Relaxed structures: GdCuS2

Films of GdCuS2 were cut with (100) or (110) faces. Each has the bulk's composition, and bare surfaces. The in-plane lattice was held at the bulk's, and all atoms relaxed.

GdCuS2 (P21/c), spin-polarized, relaxed in PBEsol:
{"group": "P2_1/c", "cell": {"a": 6.294, "b": 6.972, "c": 6.673, "beta": 97.3}, "sites": [["Cu", "4e", 0.4248, 0.1625, 0.9495], ["Gd", "4e", 0.1917, 0.55, 0.8018], ["S", "4e", 0.0808, 0.2256, 0.9988], ["S", "4e", 0.4058, 0.6113, 0.2207]]}

GdCuS2 (P21/c), spin-polarized, relaxed in r2SCAN:
{"group": "P2_1/c", "cell": {"a": 6.419, "b": 7.046, "c": 6.761, "beta": 97.62}, "sites": [["Cu", "4e", 0.4185, 0.1576, 0.946], ["Gd", "4e", 0.1925, 0.5505, 0.8021], ["S", "4e", 0.0789, 0.2267, 0.9975], ["S", "4e", 0.412, 0.6154, 0.2208]]}

The (100) surface of GdCuS2 (P21/c), 12.5 Å film, spin-polarized, relaxed in PBEsol:
32
Lattice="6.9714 0 0 0 6.6725 0 0 0 24.4783" pbc="T T F"
S 2.285 3.13 6.481
S 1.201 6.467 6.481
Gd 0.045 1.975 7.284
Gd 3.441 5.311 7.284
S 4.38 1.107 8.382
S 6.077 4.444 8.382
Cu 2.523 2.694 8.685
Cu 0.963 6.03 8.685
Cu 4.829 3.009 9.548
Cu 5.628 6.345 9.548
S 0.874 1.469 9.728
S 2.612 4.805 9.728
Gd 3.161 0.687 11.036
Gd 0.325 4.023 11.036
S 5.061 2.588 11.735
S 5.396 5.924 11.735
S 1.91 2.484 12.744
S 1.575 5.82 12.744
Gd 6.647 1.049 13.443
Gd 3.81 4.385 13.443
S 4.359 0.267 14.75
S 6.098 3.603 14.75
Cu 2.142 2.063 14.931
Cu 1.343 5.399 14.931
Cu 4.449 2.378 15.794
Cu 6.009 5.715 15.794
S 0.894 0.628 16.097
S 2.591 3.964 16.097
Gd 6.926 3.097 17.194
Gd 3.531 6.433 17.194
S 4.686 1.942 17.997
S 5.771 5.278 17.997

The (100) surface of GdCuS2 (P21/c), 12.5 Å film, spin-polarized, relaxed in r2SCAN:
32
Lattice="7.0456 0 0 0 6.7601 0 0 0 24.4783" pbc="T T F"
S 2.435 3.204 6.335
S 1.088 6.584 6.335
Gd 0.146 2.122 7.147
Gd 3.377 5.502 7.147
S 4.494 1.122 8.308
S 6.074 4.502 8.308
Cu 2.671 2.764 8.565
Cu 0.852 6.144 8.565
Cu 4.993 2.956 9.517
Cu 5.576 6.336 9.517
S 0.961 1.584 9.605
S 2.562 4.964 9.605
Gd 3.177 0.721 11.004
Gd 0.346 4.101 11.004
S 5.139 2.614 11.732
S 5.429 5.994 11.732
S 1.906 2.524 12.746
S 1.616 5.904 12.746
Gd 6.699 1.037 13.474
Gd 3.869 4.417 13.474
S 4.484 0.174 14.874
S 6.085 3.554 14.874
Cu 2.053 2.182 14.961
Cu 1.47 5.562 14.961
Cu 4.375 2.374 15.913
Cu 6.193 5.754 15.913
S 0.971 0.637 16.17
S 2.552 4.017 16.17
Gd 6.9 3.017 17.331
Gd 3.668 6.397 17.331
S 4.611 1.934 18.143
S 5.957 5.314 18.143

The (110) surface of GdCuS2 (P21/c), 9.3 Å film, spin-polarized, relaxed in PBEsol:
32
Lattice="6.6725 0.0002 0 -0.8 9.3582 0 0 0 22.1424" pbc="T T F"
S 1.058 3.884 6.462
Gd 1.823 1.134 7.33
S 5.801 8.533 7.645
S 4.313 2.262 7.741
Cu 2.807 3.908 7.797
Gd 0.807 6.296 7.865
Cu 6.175 3.446 7.986
S 2.497 8.36 8.024
Cu 5.944 0.995 8.973
S 2.655 5.305 9.511
S 5.907 5.036 9.594
S 1.323 1.833 9.785
Gd 4.416 7.411 9.767
Cu 1.78 9.291 9.976
Gd 4.046 3.082 10.395
S 4.753 0.481 10.947
S 0.319 7.849 11.195
Gd 1.026 5.248 11.747
Cu 2.492 8.397 12.166
Gd 0.656 0.919 12.375
S 3.749 6.497 12.358
S 5.838 3.294 12.548
S 2.418 3.025 12.632
Cu 5.801 7.335 13.169
S 1.775 9.328 14.118
Cu 5.57 4.884 14.156
Gd 4.265 2.034 14.277
Cu 2.265 4.421 14.346
S 0.759 6.067 14.401
S 5.144 9.155 14.498
Gd 3.249 7.196 14.812
S 4.015 4.446 15.68

The (110) surface of GdCuS2 (P21/c), 9.3 Å film, spin-polarized, relaxed in r2SCAN:
32
Lattice="6.7601 -0.0139 0 -0.8303 9.4947 0 0 0 22.1424" pbc="T T F"
S 1.082 3.926 6.413
Gd 1.872 1.118 7.304
S 5.881 8.609 7.577
S 4.367 2.304 7.705
Cu 2.846 3.959 7.749
Gd 0.821 6.358 7.809
Cu 6.235 3.495 7.903
S 2.511 8.443 7.99
Cu 6.02 0.989 8.891
S 2.681 5.357 9.494
S 5.983 5.095 9.563
Gd 4.47 7.501 9.738
S 1.347 1.797 9.767
Cu 1.732 9.336 9.96
Gd 4.098 3.109 10.386
S 4.832 0.479 10.902
S 0.289 7.96 11.24
Gd 1.023 5.33 11.757
Cu 2.559 8.597 12.183
Gd 0.651 0.938 12.405
S 3.774 6.642 12.376
S 2.44 3.082 12.648
S 5.898 3.33 12.58
Cu 5.861 7.437 13.251
S 2.61 -0.004 14.152
Cu 5.646 4.93 14.239
Gd 4.3 2.081 14.333
Cu 2.275 4.48 14.393
S 0.754 6.135 14.438
S 5.17 9.311 14.565
Gd 3.249 7.321 14.838
S 4.039 4.513 15.73
